Crystal record: MnCo3Al2Ga2 (P4/mmm)

MnCo3Al2Ga2 was derived from MnCo3Ga4 (P4/mmm) by making a 4 + 4 superlattice of Ga and Al (001) planes.

How was it computed?
The geometry is from PBEsol (VASP, 500 eV cutoff) under symmetry constraints. Values from the machine-learned potential PET-OMat-S follow a separate relaxation.

Computing times, on virtual CPUs of a shared AMD EPYC server
Method | k-points | One run
PBEsol (VASP) | 10×10×1 | not given
PET-OMat-S | n/a | under 1 s on 1 CPU
PBEsol+DMFT (w2dynamics) | 12×12×2 | 20 min on 16 CPUs
One run is the wall time to compute the 16-atom cell from scratch, at fixed geometry with those k-points, plus any analysis of its bands, orbitals and charges, which differs between methods. DMFT's k-points and times are for primitive cells, which can have fewer atoms, and one run covers its bands and all the iterations of its loop.

The formation energy's elemental references include antiferromagnetic fcc Mn. The anisotropy is the energy with the spins across an axis, as a mean over such directions, less that with them along it. Here that axis is the crystal's main axis of symmetry. It is the spin-orbit part alone, with no dipolar or shape energy, for a perfectly ordered crystal at 0 K, from the magnetic force theorem on a finer k-mesh than the one listed (in the first method, 23×23×3). In tests on 17 metals, PBEsol gave the measured sign for 16, but came within a factor of two for only 10. Bulk MnCo3Al2Ga2 (4 + 4 superlattice) was computed with parallel spins. At its relaxed geometry under PBEsol, one antiparallel start ends within 15 meV per magnetic atom, so the true order is left open.

Where are the atoms?
data_MnCo3Al2Ga2
_symmetry_space_group_name_H-M 'P4/mmm'
_symmetry_Int_Tables_number 123
_cell_length_a 2.808
_cell_length_b 2.808
_cell_length_c 23.663
_cell_angle_alpha 90
_cell_angle_beta 90
_cell_angle_gamma 90
loop_
_atom_site_label
_atom_site_fract_x
_atom_site_fract_y
_atom_site_fract_z
Mn1 0 0 0.2492
Co1 0 0 0
Co2 0 0 0.5
Co3 0 0 0.1204
Co4 0 0 0.3779
Al1 0.5 0.5 0.1806
Ga1 0.5 0.5 0.3163
Al2 0.5 0.5 0.0603
Ga2 0.5 0.5 0.4387

What does the calculation predict?
Property | PBEsol | PET-OMat-S
Formation energy (eV/atom) | −0.413 | −0.377
Spin moment per atom (μB) | 0.26 | n/a
Volume per atom (Å³) | 11.66 | 12.14
Magnetocrystalline anisotropy (positive for an easy axis), in meV/atom | 0.059 | n/a

It has no band gap in PBEsol, and the states at the Fermi level are mainly Co d and Mn d. Dynamical mean-field theory (PBEsol+DMFT in w2dynamics; U = 7.3 eV and J = 0.88 eV on Co d; U = 6 eV and J = 0.76 eV on Mn d) describes the paramagnet at 600 K. Such results depend on U and J. The paramagnet is a bad metal, in which d electrons of Mn scatter too strongly to form quasiparticles, so it has no mass enhancement. It has unscreened d moments of up to 2.2 μB.

What is known of its stability?
At 0 K, PET-OMat-S finds no imaginary vibration in a supercell of 64 atoms.